Relaxed structures: EuS

A uniaxial stress strained EuS along [111]. Positive strain is tensile. The atoms and the rest of the lattice relaxed, so that the only stress is the imposed one.

EuS (Fm-3m), spin-polarized, relaxed in PBE (VASP):
{"group": "Fm-3m", "cell": {"a": 5.835}, "sites": [["Eu", "4a", 0, 0, 0], ["S", "4b", 0, 0, 0.5]]}

EuS (Fm-3m), -1.6% uniaxial strain along [111], spin-polarized, relaxed in PBE (VASP):
{"group": "R-3m", "cell": {"a": 4.144, "c": 9.944}, "sites": [["Eu", "3a", 0, 0, 0], ["S", "3b", 0, 0, 0.5]]}

EuS (Fm-3m), -0.8% uniaxial strain along [111], spin-polarized, relaxed in PBE (VASP):
{"group": "R-3m", "cell": {"a": 4.135, "c": 10.025}, "sites": [["Eu", "3a", 0, 0, 0], ["S", "3b", 0, 0, 0.5]]}

EuS (Fm-3m), +0.8% uniaxial strain along [111], spin-polarized, relaxed in PBE (VASP):
{"group": "R-3m", "cell": {"a": 4.118, "c": 10.187}, "sites": [["Eu", "3a", 0, 0, 0], ["S", "3b", 0, 0, 0.5]]}

EuS (Fm-3m), +1.6% uniaxial strain along [111], spin-polarized, relaxed in PBE (VASP):
{"group": "R-3m", "cell": {"a": 4.109, "c": 10.267}, "sites": [["Eu", "3a", 0, 0, 0], ["S", "3b", 0, 0, 0.5]]}

EuS (Fm-3m), +1.6% uniaxial strain along [111], other dimensions held, spin-polarized, relaxed in PBE (VASP):
{"group": "R-3m", "cell": {"a": 4.126, "c": 10.267}, "sites": [["Eu", "3a", 0, 0, 0], ["S", "3b", 0, 0, 0.5]]}
